Relaxed structures: In3Sn

One point defect at a time was put into In3Sn: In vacancy (site 1 of 2); Sn vacancy; B interstitial. The perfect cell has 32 atoms. Its lattice was held, and the atoms relaxed.

In3Sn (P4/mmm), relaxed in r2SCAN (our DFT code):
{"group": "P4/mmm", "cell": {"a": 4.762, "c": 4.689}, "sites": [["In", "1a", 0, 0, 0], ["In", "2e", 0, 0.5, 0.5], ["Sn", "1c", 0.5, 0.5, 0]]}

In3Sn (P4/mmm), relaxed in PBEsol (our DFT code):
{"group": "P4/mmm", "cell": {"a": 4.718, "c": 4.645}, "sites": [["In", "1a", 0, 0, 0], ["In", "2e", 0, 0.5, 0.5], ["Sn", "1c", 0.5, 0.5, 0]]}

In3Sn (P4/mmm), relaxed in r2SCAN+D3(BJ) (our DFT code):
{"group": "P4/mmm", "cell": {"a": 4.727, "c": 4.657}, "sites": [["In", "1a", 0, 0, 0], ["In", "2e", 0, 0.5, 0.5], ["Sn", "1c", 0.5, 0.5, 0]]}

In3Sn (P4/mmm), relaxed in LDA (CP2K):
{"group": "P4/mmm", "cell": {"a": 4.675, "c": 4.603}, "sites": [["In", "1a", 0, 0, 0], ["In", "2e", 0, 0.5, 0.5], ["Sn", "1c", 0.5, 0.5, 0]]}

A neutral In vacancy (site 1 of 2) in In3Sn (P4/mmm), 32-atom cell, relaxed in r2SCAN (our DFT code):
{"group": "I4/mmm", "cell": {"a": 9.523, "c": 18.757}, "sites": [["In", "2b", 0, 0, 0.5], ["In", "4c", 0, 0.5, 0], ["In", "4d", 0, 0.5, 0.25], ["In", "4e", 0, 0, 0.2567], ["In", "16n", 0, 0.2398, 0.1224], ["In", "16n", 0, 0.254, 0.3773], ["Sn", "8f", 0.25, 0.25, 0.25], ["Sn", "8h", 0.2449, 0.2449, 0]]}

A neutral In vacancy (site 1 of 2) in In3Sn (P4/mmm), 32-atom cell, relaxed in PBEsol (our DFT code):
{"group": "I4/mmm", "cell": {"a": 9.436, "c": 18.578}, "sites": [["In", "2b", 0, 0, 0.5], ["In", "4c", 0, 0.5, 0], ["In", "4d", 0, 0.5, 0.25], ["In", "4e", 0, 0, 0.2558], ["In", "16n", 0, 0.241, 0.1228], ["In", "16n", 0, 0.2533, 0.3773], ["Sn", "8f", 0.25, 0.25, 0.25], ["Sn", "8h", 0.2445, 0.2445, 0]]}

A neutral In vacancy (site 1 of 2) in In3Sn (P4/mmm), 32-atom cell, relaxed in r2SCAN+D3(BJ) (our DFT code):
{"group": "I4/mmm", "cell": {"a": 9.454, "c": 18.629}, "sites": [["In", "2b", 0, 0, 0.5], ["In", "4c", 0, 0.5, 0], ["In", "4d", 0, 0.5, 0.25], ["In", "4e", 0, 0, 0.2567], ["In", "16n", 0, 0.2398, 0.1224], ["In", "16n", 0, 0.254, 0.3773], ["Sn", "8f", 0.25, 0.25, 0.25], ["Sn", "8h", 0.2442, 0.2442, 0]]}

A neutral In vacancy (site 1 of 2) in In3Sn (P4/mmm), 32-atom cell, relaxed in LDA (CP2K):
{"group": "I4/mmm", "cell": {"a": 9.35, "c": 18.412}, "sites": [["In", "2b", 0, 0, 0.5], ["In", "4c", 0, 0.5, 0], ["In", "4d", 0, 0.5, 0.25], ["In", "4e", 0, 0, 0.2568], ["In", "16n", 0, 0.2402, 0.1228], ["In", "16n", 0, 0.2537, 0.3776], ["Sn", "8f", 0.25, 0.25, 0.25], ["Sn", "8h", 0.2434, 0.2434, 0]]}

A neutral Sn vacancy in In3Sn (P4/mmm), 32-atom cell, relaxed in r2SCAN (our DFT code):
{"group": "I4/mmm", "cell": {"a": 9.523, "c": 18.757}, "sites": [["In", "8f", 0.25, 0.25, 0.25], ["In", "8h", 0.2411, 0.2411, 0.5], ["In", "16n", 0, 0.2403, 0.3755], ["In", "16n", 0, 0.2536, 0.1217], ["Sn", "2a", 0, 0, 0], ["Sn", "4c", 0, 0.5, 0], ["Sn", "4d", 0, 0.5, 0.25], ["Sn", "4e", 0, 0, 0.2389]]}

A neutral Sn vacancy in In3Sn (P4/mmm), 32-atom cell, relaxed in PBEsol (our DFT code):
{"group": "I4/mmm", "cell": {"a": 9.436, "c": 18.578}, "sites": [["In", "8f", 0.25, 0.25, 0.25], ["In", "8h", 0.2424, 0.2424, 0.5], ["In", "16n", 0, 0.2411, 0.3761], ["In", "16n", 0, 0.2534, 0.1226], ["Sn", "2a", 0, 0, 0], ["Sn", "4c", 0, 0.5, 0], ["Sn", "4d", 0, 0.5, 0.25], ["Sn", "4e", 0, 0, 0.2417]]}

A neutral Sn vacancy in In3Sn (P4/mmm), 32-atom cell, relaxed in r2SCAN+D3(BJ) (our DFT code):
{"group": "I4/mmm", "cell": {"a": 9.454, "c": 18.629}, "sites": [["In", "8f", 0.25, 0.25, 0.25], ["In", "8h", 0.2404, 0.2404, 0], ["In", "16n", 0, 0.2401, 0.1242], ["In", "16n", 0, 0.2535, 0.3783], ["Sn", "2b", 0, 0, 0.5], ["Sn", "4c", 0, 0.5, 0], ["Sn", "4d", 0, 0.5, 0.25], ["Sn", "4e", 0, 0, 0.2605]]}

A neutral Sn vacancy in In3Sn (P4/mmm), 32-atom cell, relaxed in LDA (CP2K):
{"group": "I4/mmm", "cell": {"a": 9.35, "c": 18.412}, "sites": [["In", "8f", 0.25, 0.25, 0.25], ["In", "8h", 0.241, 0.241, 0.5], ["In", "16n", 0, 0.24, 0.376], ["In", "16n", 0, 0.254, 0.1221], ["Sn", "2a", 0, 0, 0], ["Sn", "4c", 0, 0.5, 0], ["Sn", "4d", 0, 0.5, 0.25], ["Sn", "4e", 0, 0, 0.2401]]}

A neutral B interstitial in In3Sn (P4/mmm), 32-atom cell, relaxed in r2SCAN (our DFT code):
{"group": "I4/mmm", "cell": {"a": 9.523, "c": 18.757}, "sites": [["B", "2b", 0, 0, 0.5], ["In", "8i", 0, 0.2391, 0], ["In", "8j", 0, 0.2605, 0.5], ["In", "16m", 0.2498, 0.2498, 0.1257], ["In", "16n", 0, 0.2586, 0.2509], ["Sn", "4e", 0, 0, 0.1397], ["Sn", "4e", 0, 0, 0.3693], ["Sn", "8g", 0, 0.5, 0.1204]]}

A neutral B interstitial in In3Sn (P4/mmm), 32-atom cell, relaxed in PBEsol (our DFT code):
{"group": "I4/mmm", "cell": {"a": 9.436, "c": 18.578}, "sites": [["B", "2b", 0, 0, 0.5], ["In", "8i", 0, 0.2443, 0], ["In", "8j", 0, 0.2616, 0.5], ["In", "16m", 0.249, 0.249, 0.3748], ["In", "16n", 0, 0.2537, 0.2492], ["Sn", "4e", 0, 0, 0.131], ["Sn", "4e", 0, 0, 0.3701], ["Sn", "8g", 0, 0.5, 0.1249]]}

A neutral B interstitial in In3Sn (P4/mmm), 32-atom cell, relaxed in r2SCAN+D3(BJ) (our DFT code):
{"group": "I4/mmm", "cell": {"a": 9.454, "c": 18.629}, "sites": [["B", "2a", 0, 0, 0], ["In", "8i", 0, 0.2619, 0], ["In", "8j", 0, 0.2414, 0.5], ["In", "16m", 0.2497, 0.2497, 0.1255], ["In", "16n", 0, 0.2563, 0.2502], ["Sn", "4e", 0, 0, 0.1307], ["Sn", "4e", 0, 0, 0.3649], ["Sn", "8g", 0, 0.5, 0.1227]]}

A neutral B interstitial in In3Sn (P4/mmm), 32-atom cell, relaxed in LDA (CP2K):
{"group": "I4/mmm", "cell": {"a": 9.35, "c": 18.412}, "sites": [["B", "2b", 0, 0, 0.5], ["In", "8i", 0, 0.2431, 0], ["In", "8j", 0, 0.2632, 0.5], ["In", "16m", 0.2489, 0.2489, 0.3749], ["In", "16n", 0, 0.254, 0.2494], ["Sn", "4e", 0, 0, 0.1322], ["Sn", "4e", 0, 0, 0.3708], ["Sn", "8g", 0, 0.5, 0.125]]}
